Relaxed structures: Ag3Cu7

Films of Ag3Cu7 with (101) faces were cut to different thicknesses. Each has the bulk's composition, and bare surfaces. The in-plane lattice was held at the bulk's, and all atoms relaxed.

The (101) surface of Ag3Cu7 (P4/mmm), 5.6 Å film, relaxed in r2SCAN:
20
Lattice="16.3551 0 0 0 2.8646 0 0 0 18.0981" pbc="T T F"
Cu 0.936 1.432 6.461
Cu 3.701 1.432 6.746
Ag 10.397 0 6.791
Cu 15.536 0 7.439
Cu 12.95 0 7.675
Ag 8.176 1.432 7.846
Cu 2.184 0 7.913
Ag 5.624 0 7.924
Cu 11.201 1.432 8.816
Cu 0.504 1.432 9.022
Cu 14.371 1.432 9.076
Cu 3.675 1.432 9.282
Ag 9.251 0 10.174
Cu 12.691 0 10.185
Ag 6.699 1.432 10.252
Cu 1.925 0 10.423
Cu 15.695 0 10.659
Ag 4.478 0 11.307
Cu 11.174 1.432 11.352
Cu 13.939 1.432 11.637

The (101) surface of Ag3Cu7 (P4/mmm), 5.6 Å film, relaxed in PBEsol:
20
Lattice="16.3335 0 0 0 2.8371 0 0 0 18.0981" pbc="T T F"
Cu 0.94 1.419 6.492
Cu 3.738 1.419 6.75
Ag 10.381 0 6.787
Cu 15.487 0 7.436
Cu 12.898 0 7.699
Cu 2.221 0 7.929
Ag 5.666 0 7.899
Ag 8.202 1.419 7.882
Cu 11.106 1.419 8.829
Cu 0.506 1.419 9.005
Cu 14.35 1.419 9.093
Cu 3.749 1.419 9.269
Ag 9.189 0 10.199
Cu 12.634 0 10.17
Ag 6.653 1.419 10.216
Cu 1.957 0 10.399
Cu 15.702 0 10.662
Ag 4.475 0 11.311
Cu 11.118 1.419 11.348
Cu 13.915 1.419 11.606

The (101) surface of Ag3Cu7 (P4/mmm), 8.4 Å film, relaxed in r2SCAN:
30
Lattice="16.3551 0 0 0 2.8646 0 0 0 20.8919" pbc="T T F"
Cu 1.07 1.432 6.519
Ag 10.31 0 6.823
Cu 3.758 1.432 7.077
Cu 13.009 0 7.234
Cu 15.572 0 7.346
Ag 7.891 1.432 7.615
Cu 2.149 0 8.101
Ag 5.526 0 8.459
Cu 11.598 1.432 8.656
Cu 14.171 1.432 8.814
Cu 0.382 1.432 9.01
Ag 9.494 0 9.553
Cu 3.449 1.432 9.638
Cu 12.746 0 10.304
Cu 15.368 0 10.446
Ag 7.191 1.432 10.446
Cu 1.636 0 10.588
Ag 4.888 0 11.338
Cu 10.933 1.432 11.254
Cu 14 1.432 11.882
Cu 0.211 1.432 12.078
Cu 2.784 1.432 12.236
Ag 8.856 0 12.433
Cu 12.232 0 12.791
Ag 6.491 1.432 13.277
Cu 15.165 0 13.546
Cu 1.373 0 13.657
Cu 10.623 1.432 13.815
Ag 4.071 0 14.068
Cu 13.312 1.432 14.373

The (101) surface of Ag3Cu7 (P4/mmm), 8.4 Å film, relaxed in PBEsol:
30
Lattice="16.3335 0 0 0 2.8371 0 0 0 20.8919" pbc="T T F"
Cu 1.059 1.419 6.528
Ag 10.276 0 6.883
Cu 3.783 1.419 7.103
Cu 12.956 0 7.24
Cu 15.51 0 7.311
Ag 7.88 1.419 7.659
Cu 2.154 0 8.108
Ag 5.534 0 8.49
Cu 11.57 1.419 8.698
Cu 14.138 1.419 8.814
Cu 0.354 1.419 8.974
Ag 9.462 0 9.568
Cu 3.463 1.419 9.64
Cu 12.745 0 10.334
Cu 15.348 0 10.446
Ag 7.181 1.419 10.446
Cu 1.618 0 10.558
Ag 4.9 0 11.324
Cu 10.9 1.419 11.252
Cu 14.009 1.419 11.918
Cu 0.225 1.419 12.078
Cu 2.793 1.419 12.194
Ag 8.829 0 12.402
Cu 12.209 0 12.784
Ag 6.483 1.419 13.233
Cu 15.187 0 13.58
Cu 1.407 0 13.652
Cu 10.58 1.419 13.789
Ag 4.086 0 14.009
Cu 13.304 1.419 14.364
